Relaxed structures: WGeSi

Films of WGeSi with (110) faces were cut to different thicknesses. Each has the bulk's composition, and bare surfaces. The in-plane lattice was held at the bulk's, and all atoms relaxed.

The (110) surface of WGeSi (I4mm), 4.6 Å film, relaxed in PBEsol (VASP):
6
Lattice="4.6035 0 0 -2.3018 4.0041 0 0 0 15.3016" pbc="T T F"
Ge 0 1.377 6.198
Si 2.302 2.62 6.45
W 2.302 0.007 6.792
W 0 0.007 8.51
Si 0 2.62 8.852
Ge 2.302 1.377 9.103
